Relaxed structures: Sr3Ca2O5

Films of Sr3Ca2O5 with (010) faces were cut to different thicknesses. Each has the bulk's composition, and bare surfaces. Indices refer to the conventional cell of the ordered crystal (C2/m). On the cubic axes of the simpler crystal in which Ca and Sr aren't told apart, (010) is of the type {110}. The in-plane lattice was held at the bulk's, and all atoms relaxed.

The (010) surface of Sr3Ca2O5 (C2/m), 3.5 Å film, relaxed in LDA (Quantum ESPRESSO):
20
Lattice="10.4389 -0.0002 0 -2.3454 8.2366 0 0 0 14.7469" pbc="T T F"
Sr 4.047 4.118 6.423
Sr 2.816 0.787 6.471
Sr 5.278 7.449 6.471
O 5.219 0 6.574
O 6.462 3.285 6.76
O 1.632 4.951 6.76
O 0.481 1.68 6.909
Ca 8.719 2.516 6.878
Ca -0.625 5.721 6.878
O 7.612 6.556 6.909
O 3.566 2.438 7.838
O 4.528 5.798 7.838
Ca 5.767 1.602 7.869
Ca 2.327 6.634 7.869
O 8.024 0.833 7.987
O 0.07 7.403 7.987
O -1.173 4.118 8.173
Sr 0 0 8.324
Sr 1.231 3.331 8.276
Sr 6.863 4.905 8.276

The (010) surface of Sr3Ca2O5 (C2/m), 5.2 Å film, relaxed in LDA (Quantum ESPRESSO):
30
Lattice="10.4389 -0.0002 0 -2.3454 8.2366 0 0 0 16.4939" pbc="T T F"
Sr 2.998 0.694 6.521
Sr 5.095 7.543 6.521
O 0.236 1.761 6.596
Sr 4.047 4.118 6.553
O 7.857 6.475 6.596
O 5.219 0 6.7
Ca 8.618 2.539 6.692
O 6.341 3.196 6.671
O 1.752 5.04 6.671
Ca -0.525 5.697 6.692
Sr 0 0 8.247
O 8.02 0.858 8.247
Ca 5.779 1.667 8.247
O 3.494 2.389 8.247
Sr 1.13 3.256 8.247
O -1.173 4.118 8.247
Sr 6.963 4.98 8.247
O 4.6 5.847 8.247
Ca 2.314 6.57 8.247
O 0.073 7.378 8.247
O 5.219 0 9.794
Ca 8.618 2.539 9.802
O 6.341 3.196 9.823
O 1.752 5.04 9.823
Ca -0.525 5.697 9.802
O 0.236 1.761 9.898
Sr 4.047 4.118 9.941
O 7.857 6.475 9.898
Sr 2.998 0.694 9.973
Sr 5.095 7.543 9.973

The (010) surface of Sr3Ca2O5 (C2/m), 7.0 Å film, relaxed in LDA (Quantum ESPRESSO):
40
Lattice="10.4389 -0.0002 0 -2.3454 8.2366 0 0 0 18.2408" pbc="T T F"
Sr 2.914 0.744 6.496
Sr 4.047 4.118 6.479
Sr 5.18 7.492 6.496
O 0.429 1.702 6.687
Ca 8.68 2.51 6.747
O 6.42 3.192 6.72
O 1.673 5.044 6.72
Ca -0.586 5.727 6.747
O 7.665 6.534 6.687
O 5.219 0 6.765
O 3.52 2.437 8.012
O 4.574 5.8 8.012
O 8.076 0.88 8.11
Ca 5.796 1.632 8.14
Ca 2.298 6.604 8.14
O 0.018 7.356 8.11
Sr 0 0 8.211
Sr 1.15 3.318 8.212
O -1.173 4.118 8.171
Sr 6.944 4.919 8.212
Sr 2.897 0.801 10.029
Sr 4.047 4.118 10.03
Sr 5.197 7.436 10.029
O 5.219 0 10.07
Ca 8.69 2.486 10.101
O 6.41 3.238 10.131
O 1.684 4.999 10.131
Ca -0.597 5.751 10.101
O 0.527 1.681 10.229
O 7.567 6.555 10.229
O 8.065 0.926 11.521
Ca 5.806 1.608 11.494
O -1.173 4.118 11.476
Ca 2.288 6.628 11.494
O 0.028 7.311 11.521
O 3.618 2.416 11.554
O 4.475 5.821 11.554
Sr 1.133 3.374 11.745
Sr 6.96 4.862 11.745
Sr 0 0 11.762
